Relaxed structures: C10H16N4O4

Hydrostatic pressure was applied to C10H16N4O4. The atoms and the lattice relaxed at each pressure.

C10H16N4O4 (P21/c), relaxed in r2SCAN+D3(BJ) (our DFT code):
{"group": "P2_1/c", "cell": {"a": 4.968, "b": 22.94, "c": 6.948, "beta": 128.53}, "sites": [["C", "4e", 0.1103, 0.0501, 0.3795], ["C", "4e", 0.2817, 0.1422, 0.0167], ["C", "4e", 0.4425, 0.0181, 0.5421], ["C", "4e", 0.4644, 0.6743, 0.5004], ["C", "4e", 0.4818, 0.7368, 0.484], ["H", "4e", 0.0234, 0.1597, 0.8847], ["H", "4e", 0.1488, 0.056, 0.0047], ["H", "4e", 0.1585, 0.0755, 0.7703], ["H", "4e", 0.2024, 0.6599, 0.3518], ["H", "4e", 0.3617, 0.1454, 0.2018], ["H", "4e", 0.4094, 0.5252, 0.7618], ["H", "4e", 0.4734, 0.5646, 0.4471], ["H", "4e", 0.4799, 0.165, 0.8234], ["N", "4e", 0.2754, 0.0801, 0.9576], ["N", "4e", 0.497, 0.7132, 0.9743], ["O", "4e", 0.0166, 0.0808, 0.4782], ["O", "4e", 0.0674, 0.5446, 0.3523]]}

C10H16N4O4 (P21/c), relaxed in rVV10 (our DFT code):
{"group": "P2_1/c", "cell": {"a": 4.984, "b": 23.022, "c": 6.993, "beta": 128.5}, "sites": [["C", "4e", 0.1098, 0.0505, 0.379], ["C", "4e", 0.2794, 0.1437, 0.0158], ["C", "4e", 0.4416, 0.0183, 0.5415], ["C", "4e", 0.4645, 0.6757, 0.5008], ["C", "4e", 0.4789, 0.7384, 0.483], ["H", "4e", 0.0207, 0.1615, 0.8836], ["H", "4e", 0.143, 0.0572, 0.0049], ["H", "4e", 0.1523, 0.0764, 0.7688], ["H", "4e", 0.2025, 0.6608, 0.3523], ["H", "4e", 0.3594, 0.147, 0.2009], ["H", "4e", 0.4111, 0.5254, 0.7627], ["H", "4e", 0.4779, 0.5653, 0.4488], ["H", "4e", 0.4799, 0.1663, 0.823], ["N", "4e", 0.2703, 0.0812, 0.9564], ["N", "4e", 0.4913, 0.7114, 0.9719], ["O", "4e", 0.0151, 0.0816, 0.4775], ["O", "4e", 0.07, 0.5449, 0.3541]]}

C10H16N4O4 (P21/c), relaxed in optPBE-vdW (VASP):
{"group": "P2_1/c", "cell": {"a": 5.01, "b": 23.261, "c": 7.06, "beta": 128.54}, "sites": [["C", "4e", 0.1137, 0.0506, 0.3817], ["C", "4e", 0.2819, 0.1429, 0.0158], ["C", "4e", 0.4436, 0.0183, 0.5417], ["C", "4e", 0.4647, 0.6749, 0.5016], ["C", "4e", 0.4842, 0.7371, 0.487], ["H", "4e", 0.0233, 0.1601, 0.8843], ["H", "4e", 0.1489, 0.0572, 0.0055], ["H", "4e", 0.1584, 0.0761, 0.7724], ["H", "4e", 0.2026, 0.6609, 0.3533], ["H", "4e", 0.3619, 0.1461, 0.1994], ["H", "4e", 0.4082, 0.5255, 0.7642], ["H", "4e", 0.4734, 0.5654, 0.4472], ["H", "4e", 0.4802, 0.1652, 0.8241], ["N", "4e", 0.2753, 0.0809, 0.958], ["N", "4e", 0.4998, 0.7131, 0.9781], ["O", "4e", 0.0217, 0.0813, 0.4814], ["O", "4e", 0.0668, 0.5453, 0.3498]]}

C10H16N4O4 (P21/c), relaxed in HSE06+D3(BJ) (our DFT code):
{"group": "P2_1/c", "cell": {"a": 4.983, "b": 23.25, "c": 6.95, "beta": 128.69}, "sites": [["C", "4e", 0.116, 0.0504, 0.3818], ["C", "4e", 0.2849, 0.1425, 0.016], ["C", "4e", 0.4454, 0.018, 0.543], ["C", "4e", 0.4647, 0.6746, 0.5013], ["C", "4e", 0.4822, 0.7363, 0.4831], ["H", "4e", 0.0257, 0.1594, 0.8831], ["H", "4e", 0.1563, 0.0579, 0.0077], ["H", "4e", 0.1657, 0.0764, 0.7729], ["H", "4e", 0.2023, 0.6606, 0.3533], ["H", "4e", 0.3638, 0.1461, 0.2008], ["H", "4e", 0.4043, 0.5247, 0.7605], ["H", "4e", 0.4672, 0.5664, 0.4438], ["H", "4e", 0.4788, 0.166, 0.8219], ["N", "4e", 0.2819, 0.0814, 0.96], ["N", "4e", 0.4962, 0.7146, 0.9721], ["O", "4e", 0.0271, 0.0803, 0.4828], ["O", "4e", 0.0614, 0.5459, 0.3494]]}

C10H16N4O4 (P21/c), relaxed in rev-vdW-DF2 (CP2K):
{"group": "P2_1/c", "cell": {"a": 5.0, "b": 23.151, "c": 7.006, "beta": 128.42}, "sites": [["C", "4e", 0.1118, 0.0499, 0.3806], ["C", "4e", 0.284, 0.1425, 0.0175], ["C", "4e", 0.4431, 0.0184, 0.542], ["C", "4e", 0.4621, 0.6746, 0.4995], ["C", "4e", 0.4819, 0.737, 0.4845], ["H", "4e", 0.0246, 0.16, 0.8848], ["H", "4e", 0.1513, 0.0563, 0.0078], ["H", "4e", 0.1599, 0.0756, 0.7709], ["H", "4e", 0.1994, 0.6604, 0.3497], ["H", "4e", 0.3638, 0.1458, 0.2029], ["H", "4e", 0.4069, 0.526, 0.7621], ["H", "4e", 0.4678, 0.5648, 0.4451], ["H", "4e", 0.4831, 0.1651, 0.8245], ["N", "4e", 0.2784, 0.0804, 0.9593], ["N", "4e", 0.499, 0.7127, 0.9763], ["O", "4e", 0.0152, 0.081, 0.4788], ["O", "4e", 0.0696, 0.5441, 0.3533]]}

C10H16N4O4 (P21/c), at 1 GPa, relaxed in r2SCAN+D3(BJ) (our DFT code):
{"group": "P2_1/c", "cell": {"a": 4.875, "b": 22.481, "c": 6.902, "beta": 128.6}, "sites": [["C", "4e", 0.1024, 0.051, 0.3758], ["C", "4e", 0.2729, 0.1434, 0.0162], ["C", "4e", 0.4389, 0.0181, 0.5418], ["C", "4e", 0.4656, 0.6761, 0.4983], ["C", "4e", 0.4864, 0.7398, 0.4845], ["H", "4e", 0.0113, 0.1621, 0.885], ["H", "4e", 0.1322, 0.0557, 0.9975], ["H", "4e", 0.1402, 0.0769, 0.7616], ["H", "4e", 0.199, 0.6616, 0.3461], ["H", "4e", 0.3558, 0.1457, 0.2031], ["H", "4e", 0.4158, 0.5245, 0.7611], ["H", "4e", 0.4807, 0.1662, 0.8256], ["H", "4e", 0.4843, 0.5644, 0.4558], ["N", "4e", 0.2606, 0.0806, 0.9506], ["N", "4e", 0.4942, 0.2092, 0.523], ["O", "4e", 0.0058, 0.0834, 0.4716], ["O", "4e", 0.0773, 0.5444, 0.3573]]}

C10H16N4O4 (P21/c), at 1 GPa, relaxed in rVV10 (our DFT code):
{"group": "P2_1/c", "cell": {"a": 4.881, "b": 22.585, "c": 6.937, "beta": 128.41}, "sites": [["C", "4e", 0.102, 0.0514, 0.3757], ["C", "4e", 0.2741, 0.1451, 0.0179], ["C", "4e", 0.4378, 0.0182, 0.5412], ["C", "4e", 0.461, 0.6773, 0.4959], ["C", "4e", 0.4777, 0.7411, 0.4807], ["H", "4e", 0.0133, 0.1645, 0.8879], ["H", "4e", 0.1243, 0.0574, 0.9969], ["H", "4e", 0.134, 0.0785, 0.7603], ["H", "4e", 0.1949, 0.6623, 0.344], ["H", "4e", 0.3577, 0.1472, 0.2051], ["H", "4e", 0.4181, 0.5247, 0.762], ["H", "4e", 0.486, 0.1673, 0.8281], ["H", "4e", 0.4902, 0.565, 0.4581], ["N", "4e", 0.2551, 0.082, 0.9496], ["N", "4e", 0.4934, 0.7077, 0.9717], ["O", "4e", 0.0068, 0.0848, 0.4715], ["O", "4e", 0.0815, 0.5441, 0.3583]]}

C10H16N4O4 (P21/c), at 1 GPa, relaxed in HSE06+D3(BJ) (our DFT code):
{"group": "P2_1/c", "cell": {"a": 4.885, "b": 22.766, "c": 6.898, "beta": 128.78}, "sites": [["C", "4e", 0.1077, 0.0513, 0.3776], ["C", "4e", 0.2745, 0.1438, 0.0147], ["C", "4e", 0.4425, 0.0182, 0.5426], ["C", "4e", 0.4672, 0.6764, 0.4998], ["C", "4e", 0.4887, 0.7393, 0.485], ["H", "4e", 0.0115, 0.1618, 0.882], ["H", "4e", 0.1381, 0.0575, 0.0003], ["H", "4e", 0.1463, 0.0777, 0.764], ["H", "4e", 0.1997, 0.6625, 0.3478], ["H", "4e", 0.356, 0.1467, 0.2014], ["H", "4e", 0.4087, 0.5246, 0.7596], ["H", "4e", 0.4785, 0.1672, 0.8235], ["H", "4e", 0.479, 0.5661, 0.4524], ["N", "4e", 0.2659, 0.0819, 0.9528], ["N", "4e", 0.4932, 0.2106, 0.5233], ["O", "4e", 0.0161, 0.0831, 0.4756], ["O", "4e", 0.073, 0.5453, 0.355]]}

C10H16N4O4 (P21/c), at 1 GPa, relaxed in rev-vdW-DF2 (CP2K):
{"group": "P2_1/c", "cell": {"a": 4.912, "b": 22.635, "c": 6.971, "beta": 128.58}, "sites": [["C", "4e", 0.1026, 0.0505, 0.3759], ["C", "4e", 0.2751, 0.1441, 0.0152], ["C", "4e", 0.4385, 0.0182, 0.5414], ["C", "4e", 0.4623, 0.6766, 0.498], ["C", "4e", 0.4848, 0.7403, 0.4852], ["H", "4e", 0.0129, 0.1629, 0.8828], ["H", "4e", 0.1344, 0.0562, 0.9997], ["H", "4e", 0.1396, 0.0769, 0.7604], ["H", "4e", 0.1953, 0.6622, 0.3445], ["H", "4e", 0.3572, 0.1464, 0.202], ["H", "4e", 0.416, 0.5249, 0.7617], ["H", "4e", 0.48, 0.5647, 0.4554], ["H", "4e", 0.4855, 0.1665, 0.8264], ["N", "4e", 0.2626, 0.081, 0.9506], ["N", "4e", 0.4938, 0.2083, 0.5215], ["O", "4e", 0.0007, 0.5825, 0.0298], ["O", "4e", 0.078, 0.5441, 0.3591]]}

C10H16N4O4 (P21/c), at 2 GPa, relaxed in r2SCAN+D3(BJ) (our DFT code):
{"group": "P2_1/c", "cell": {"a": 4.794, "b": 22.132, "c": 6.883, "beta": 128.82}, "sites": [["C", "4e", 0.0946, 0.0518, 0.3714], ["C", "4e", 0.2643, 0.1447, 0.0124], ["C", "4e", 0.434, 0.0177, 0.5408], ["C", "4e", 0.4698, 0.6775, 0.5024], ["C", "4e", 0.4914, 0.7421, 0.4896], ["H", "4e", 0.0008, 0.6644, 0.6166], ["H", "4e", 0.1152, 0.056, 0.9884], ["H", "4e", 0.1203, 0.0783, 0.7511], ["H", "4e", 0.1979, 0.6629, 0.3492], ["H", "4e", 0.3536, 0.1461, 0.2013], ["H", "4e", 0.4267, 0.5226, 0.7615], ["H", "4e", 0.4736, 0.1672, 0.8204], ["H", "4e", 0.4962, 0.5645, 0.4665], ["N", "4e", 0.2449, 0.0813, 0.9412], ["N", "4e", 0.4873, 0.2061, 0.5176], ["O", "4e", 0.0051, 0.5855, 0.0361], ["O", "4e", 0.0855, 0.5446, 0.3624]]}

C10H16N4O4 (P21/c), at 2 GPa, relaxed in rVV10 (our DFT code):
{"group": "P2_1/c", "cell": {"a": 4.802, "b": 22.239, "c": 6.918, "beta": 128.64}, "sites": [["C", "4e", 0.094, 0.052, 0.3716], ["C", "4e", 0.2668, 0.1463, 0.0157], ["C", "4e", 0.4327, 0.0177, 0.5403], ["C", "4e", 0.4644, 0.6786, 0.4989], ["C", "4e", 0.4824, 0.7434, 0.485], ["H", "4e", 0.003, 0.1668, 0.8888], ["H", "4e", 0.1063, 0.0576, 0.9877], ["H", "4e", 0.1137, 0.0801, 0.7501], ["H", "4e", 0.1928, 0.6635, 0.3458], ["H", "4e", 0.3578, 0.1473, 0.2052], ["H", "4e", 0.4291, 0.5227, 0.7624], ["H", "4e", 0.4796, 0.1682, 0.824], ["H", "4e", 0.4968, 0.0649, 0.0313], ["N", "4e", 0.2389, 0.0827, 0.9406], ["N", "4e", 0.4996, 0.2046, 0.5236], ["O", "4e", 0.0036, 0.5869, 0.0357], ["O", "4e", 0.0905, 0.5441, 0.3632]]}

C10H16N4O4 (P21/c), at 2 GPa, relaxed in HSE06+D3(BJ) (our DFT code):
{"group": "P2_1/c", "cell": {"a": 4.795, "b": 22.437, "c": 6.865, "beta": 128.93}, "sites": [["C", "4e", 0.0991, 0.052, 0.3726], ["C", "4e", 0.2643, 0.1449, 0.0097], ["C", "4e", 0.4372, 0.0178, 0.5417], ["C", "4e", 0.4718, 0.6776, 0.5049], ["C", "4e", 0.494, 0.7413, 0.4914], ["H", "4e", 0.0023, 0.6639, 0.6218], ["H", "4e", 0.1196, 0.0577, 0.9908], ["H", "4e", 0.1258, 0.0789, 0.7528], ["H", "4e", 0.1989, 0.6634, 0.3511], ["H", "4e", 0.3511, 0.1472, 0.1984], ["H", "4e", 0.4197, 0.5229, 0.7597], ["H", "4e", 0.4721, 0.1678, 0.8175], ["H", "4e", 0.4916, 0.566, 0.4633], ["N", "4e", 0.2492, 0.0825, 0.943], ["N", "4e", 0.486, 0.2079, 0.516], ["O", "4e", 0.0051, 0.0854, 0.467], ["O", "4e", 0.0828, 0.545, 0.361]]}

C10H16N4O4 (P21/c), at 2 GPa, relaxed in rev-vdW-DF2 (CP2K):
{"group": "P2_1/c", "cell": {"a": 4.818, "b": 22.279, "c": 6.952, "beta": 128.88}, "sites": [["C", "4e", 0.0927, 0.0513, 0.3704], ["C", "4e", 0.2638, 0.1457, 0.011], ["C", "4e", 0.4322, 0.0176, 0.5401], ["C", "4e", 0.4694, 0.6783, 0.5036], ["C", "4e", 0.4916, 0.7429, 0.4912], ["H", "4e", 0.0027, 0.6656, 0.6185], ["H", "4e", 0.1126, 0.0568, 0.9891], ["H", "4e", 0.1147, 0.0788, 0.7484], ["H", "4e", 0.1958, 0.6636, 0.3493], ["H", "4e", 0.3546, 0.1471, 0.2004], ["H", "4e", 0.4298, 0.5225, 0.7624], ["H", "4e", 0.4735, 0.1678, 0.8191], ["H", "4e", 0.4957, 0.5649, 0.4676], ["N", "4e", 0.2424, 0.0821, 0.9398], ["N", "4e", 0.4857, 0.2049, 0.5156], ["O", "4e", 0.0127, 0.5853, 0.039], ["O", "4e", 0.09, 0.544, 0.3656]]}

C10H16N4O4 (P21/c), at 3 GPa, relaxed in r2SCAN+D3(BJ) (our DFT code):
{"group": "P2_1/c", "cell": {"a": 4.728, "b": 21.827, "c": 6.879, "beta": 129.1}, "sites": [["C", "4e", 0.0875, 0.0525, 0.3669], ["C", "4e", 0.2574, 0.1458, 0.008], ["C", "4e", 0.4292, 0.0173, 0.5396], ["C", "4e", 0.4753, 0.6787, 0.5096], ["C", "4e", 0.4959, 0.7441, 0.4964], ["H", "4e", 0.0108, 0.6665, 0.6178], ["H", "4e", 0.1, 0.0562, 0.9796], ["H", "4e", 0.1011, 0.0795, 0.7407], ["H", "4e", 0.198, 0.6638, 0.3568], ["H", "4e", 0.3553, 0.1466, 0.199], ["H", "4e", 0.4374, 0.5208, 0.7629], ["H", "4e", 0.4622, 0.1681, 0.8115], ["H", "4e", 0.4925, 0.0645, 0.0228], ["N", "4e", 0.2302, 0.0819, 0.9317], ["N", "4e", 0.4827, 0.2034, 0.5118], ["O", "4e", 0.0156, 0.5873, 0.0436], ["O", "4e", 0.092, 0.545, 0.3673]]}

C10H16N4O4 (P21/c), at 3 GPa, relaxed in rVV10 (our DFT code):
{"group": "P2_1/c", "cell": {"a": 4.743, "b": 21.918, "c": 6.915, "beta": 128.95}, "sites": [["C", "4e", 0.0874, 0.0527, 0.3679], ["C", "4e", 0.2619, 0.1474, 0.0131], ["C", "4e", 0.4284, 0.0173, 0.5393], ["C", "4e", 0.469, 0.6798, 0.505], ["C", "4e", 0.4859, 0.7454, 0.4908], ["H", "4e", 0.0042, 0.669, 0.6094], ["H", "4e", 0.091, 0.058, 0.9798], ["H", "4e", 0.0947, 0.0814, 0.7408], ["H", "4e", 0.1922, 0.6644, 0.3527], ["H", "4e", 0.363, 0.1476, 0.205], ["H", "4e", 0.4388, 0.521, 0.7635], ["H", "4e", 0.4683, 0.169, 0.8159], ["H", "4e", 0.4847, 0.0648, 0.0213], ["N", "4e", 0.2244, 0.0834, 0.9321], ["N", "4e", 0.4959, 0.2019, 0.519], ["O", "4e", 0.0125, 0.5886, 0.0419], ["O", "4e", 0.0976, 0.5444, 0.3676]]}

C10H16N4O4 (P21/c), at 3 GPa, relaxed in optPBE-vdW (VASP):
{"group": "P2_1/c", "cell": {"a": 4.765, "b": 22.135, "c": 6.979, "beta": 129.21}, "sites": [["C", "4e", 0.0892, 0.0527, 0.3683], ["C", "4e", 0.2581, 0.1468, 0.007], ["C", "4e", 0.4285, 0.0171, 0.5389], ["C", "4e", 0.4757, 0.6788, 0.513], ["C", "4e", 0.4931, 0.7439, 0.4993], ["H", "4e", 0.0095, 0.6675, 0.6171], ["H", "4e", 0.0939, 0.0581, 0.9797], ["H", "4e", 0.095, 0.0803, 0.7414], ["H", "4e", 0.1981, 0.6638, 0.3618], ["H", "4e", 0.3596, 0.1476, 0.1977], ["H", "4e", 0.4406, 0.5202, 0.7654], ["H", "4e", 0.4582, 0.168, 0.8084], ["H", "4e", 0.4865, 0.0649, 0.0215], ["N", "4e", 0.2252, 0.0829, 0.9311], ["N", "4e", 0.4892, 0.2038, 0.5101], ["O", "4e", 0.0105, 0.5879, 0.0413], ["O", "4e", 0.0949, 0.5451, 0.3664]]}

C10H16N4O4 (P21/c), at 3 GPa, relaxed in HSE06+D3(BJ) (our DFT code):
{"group": "P2_1/c", "cell": {"a": 4.729, "b": 22.134, "c": 6.857, "beta": 129.22}, "sites": [["C", "4e", 0.0915, 0.0526, 0.3678], ["C", "4e", 0.2559, 0.1458, 0.0042], ["C", "4e", 0.4323, 0.0174, 0.5404], ["C", "4e", 0.4788, 0.6786, 0.513], ["C", "4e", 0.4993, 0.243, 0.0005], ["H", "4e", 0.0142, 0.6655, 0.6248], ["H", "4e", 0.1042, 0.0577, 0.982], ["H", "4e", 0.1065, 0.0797, 0.7422], ["H", "4e", 0.2005, 0.6642, 0.3594], ["H", "4e", 0.3509, 0.1476, 0.1953], ["H", "4e", 0.4304, 0.5213, 0.7609], ["H", "4e", 0.4593, 0.1685, 0.8075], ["H", "4e", 0.497, 0.0658, 0.0261], ["N", "4e", 0.2342, 0.0828, 0.9334], ["N", "4e", 0.4784, 0.2055, 0.5084], ["O", "4e", 0.0065, 0.587, 0.0412], ["O", "4e", 0.0899, 0.5451, 0.3664]]}

C10H16N4O4 (P21/c), at 3 GPa, relaxed in rev-vdW-DF2 (CP2K):
{"group": "P2_1/c", "cell": {"a": 4.768, "b": 21.881, "c": 6.948, "beta": 129.1}, "sites": [["C", "4e", 0.088, 0.0522, 0.3673], ["C", "4e", 0.2613, 0.1469, 0.0081], ["C", "4e", 0.4291, 0.0175, 0.5393], ["C", "4e", 0.471, 0.6797, 0.5089], ["C", "4e", 0.4929, 0.7454, 0.4962], ["H", "4e", 0.0073, 0.6678, 0.6182], ["H", "4e", 0.1003, 0.0798, 0.7401], ["H", "4e", 0.1029, 0.0568, 0.9828], ["H", "4e", 0.1933, 0.6647, 0.3551], ["H", "4e", 0.3596, 0.1476, 0.1994], ["H", "4e", 0.4369, 0.5214, 0.7632], ["H", "4e", 0.4669, 0.1688, 0.8124], ["H", "4e", 0.4969, 0.0648, 0.0236], ["N", "4e", 0.2325, 0.0825, 0.9324], ["N", "4e", 0.4831, 0.2016, 0.5115], ["O", "4e", 0.0219, 0.5868, 0.0448], ["O", "4e", 0.0927, 0.5449, 0.369]]}
